Relaxed structures: TiMn2S6

Sheets with different numbers of layers were taken from layered TiMn2S6, stacked as in the bulk. Each sheet stands free in vacuum, and its atoms and in-plane lattice relaxed.

TiMn2S6 (C2/m), spin-polarized, relaxed in rVV10:
{"group": "C2/m", "cell": {"a": 14.881, "b": 3.386, "c": 7.096, "beta": 106.51}, "sites": [["Mn", "4i", 0.1656, 0.5, 0.3313], ["S", "4i", 0.0003, 0.5, 0.2469], ["S", "4i", 0.1698, 0, 0.5641], ["S", "4i", 0.1709, 0, 0.1021], ["Ti", "2a", 0, 0, 0]]}

A sheet of TiMn2S6 (C2/m), 1 layer, spin-polarized, relaxed in r2SCAN+rVV10:
9
Lattice="8.8457 0.0045 0 -0.6434 3.3074 0 0 0 15.865" pbc="T T F"
S 0.667 1.846 6.53
S 3.785 0.736 6.645
S 6.247 2.931 6.557
Ti 0 0 7.933
Mn 5.694 1.108 7.925
Mn 2.508 2.204 7.94
S 4.417 2.576 9.22
S 1.956 0.38 9.308
S 7.536 1.466 9.335

A sheet of TiMn2S6 (C2/m), 1 layer, spin-polarized, relaxed in rVV10:
9
Lattice="8.8608 0.0036 0 -0.6449 3.3149 0 0 0 15.865" pbc="T T F"
S 0.671 1.851 6.5
S 6.257 2.937 6.53
S 3.791 0.738 6.626
Ti 0 0 7.933
Mn 5.707 1.11 7.927
Mn 2.509 2.208 7.938
S 4.425 2.581 9.239
S 1.959 0.381 9.335
S 7.545 1.468 9.365

A sheet of TiMn2S6 (C2/m), 2 layers, spin-polarized, relaxed in r2SCAN+rVV10:
18
Lattice="8.8459 0.0038 0 -0.6437 3.309 0 0 0 21.6798" pbc="T T F"
S 0.636 1.841 6.507
S 6.213 2.926 6.542
S 3.755 0.73 6.627
Mn 5.661 1.101 7.91
Mn 2.476 2.199 7.919
Ti 8.173 3.307 7.912
S 4.383 2.57 9.205
S 1.925 0.374 9.287
S 7.509 1.461 9.314
S 5.564 1.082 12.366
S 2.303 2.165 12.393
S 8.047 3.282 12.475
Mn 1.752 0.341 13.761
Mn 7.412 1.442 13.769
Ti 4.256 2.545 13.767
S 0.473 1.809 15.053
S 6.217 2.926 15.138
S 3.592 0.699 15.173

A sheet of TiMn2S6 (C2/m), 2 layers, spin-polarized, relaxed in rVV10:
18
Lattice="8.8625 0.0022 0 -0.6455 3.3182 0 0 0 21.6798" pbc="T T F"
S 0.647 1.848 6.484
S 6.23 2.934 6.523
S 3.768 0.733 6.616
Mn 5.683 1.106 7.921
Mn 2.482 2.205 7.926
Ti 8.196 3.316 7.92
S 4.398 2.577 9.23
S 1.936 0.377 9.321
S 7.528 1.464 9.349
S 5.57 1.083 12.33
S 2.299 2.169 12.359
S 8.054 3.289 12.45
Mn 1.753 0.341 13.754
Mn 7.414 1.442 13.759
Ti 4.256 2.55 13.76
S 0.467 1.813 15.064
S 3.588 0.698 15.196
S 6.221 2.932 15.157
